Magnetic moments of Mg2LaNi9 (R-3m)

The starting structure is Materials Project mp-5134.

VASP relaxed the atoms and the lattice in PBE, with PBE PAW potentials (Mg, Ni_pv, La), a 520 eV cutoff, Gaussian smearing of 0.1 eV and 6×6×6 k-points along the computed cell's own vectors. The spins are collinear and spin–orbit coupling is left out, so no moment has an orbital part. An atom's moment is the part within a sphere round it, so the atoms' moments needn't add up to the cell's. In a test, a search of spin orders like the one below ended with antiparallel spins for three in four known antiferromagnets, and with parallel ones for seven in eight ferromagnets.

Computing times, on virtual CPUs of a shared server
Method | k-points | Work | Runs | Total CPU time
PBE (VASP) | 6×6×6 | 1 cell of 12 atoms, relaxed | 6 | 21 h
A total includes any relaxation, mostly from another method's geometry, and further runs for band edges, spin states, other properties or references, whose cells and meshes can differ.

The PBE formation energy is against the pure elements, each relaxed by the same method, and has no fitted corrections. In a test on known compounds, such values lay typically 0.05 eV per atom from measured enthalpies, and over 0.18 in one case of ten. It doesn't show whether the crystal is stable against other compounds.

Property | Method and value
Net spin moment of the 12-atom cell | PBE gives 2.32 μB
Formation energy | PBE gives −0.247 eV/atom
Volume | PBE gives 13.65 Å³ per atom

In PBE the state given has parallel spins, and no gap or one of under 0.1 eV. Its spins started with sizes of 1.5 μB on Ni. The crystal was first relaxed from a start with parallel spins, and two other patterns of signs were then tried at that geometry. The first state is the one given. The nearest other had antiparallel spins that cancel, and lay 2 meV per atom of Ni above it. So small a difference leaves the true order open. The relaxation kept the symmetry of the atoms and their starting spins. Any distortions of under 0.02 Å were then averaged out.

The crystal is trigonal (R-3m). Its 12-atom cell in JSON:
{"lattice_angstrom": [[2.4477, 4.2396, 0.0], [-2.4477, 4.2396, 0.0], [0.0, -2.8264, 7.8945]], "species": ["Mg", "Mg", "Ni", "Ni", "Ni", "Ni", "Ni", "Ni", "Ni", "Ni", "Ni", "La"], "fractional": [[0.1449, 0.1449, 0.4348], [0.8551, 0.8551, 0.5652], [0.4129, 0.9173, 0.7432], [0.4129, 0.4129, 0.7432], [0.9173, 0.4129, 0.7432], [0.5871, 0.0827, 0.2568], [0.5871, 0.5871, 0.2568], [0.6664, 0.6664, 0.9992], [0.0827, 0.5871, 0.2568], [0.5, 0.5, 0.5], [0.3336, 0.3336, 0.0008], [0.0, 0.0, 0.0]]}

Spin moments in μB, in the same order of atoms:
PBE: 0.00 0.00 0.30 0.30 0.30 0.30 0.30 0.24 0.30 0.25 0.24 −0.03

The measured lattice constant a is 4.9241 Å (quoted by Denys et al., 2015), while PBE gives 4.895 Å. The measured lattice constant c is 23.875 Å (quoted by Denys et al., 2015), while PBE gives 23.683 Å.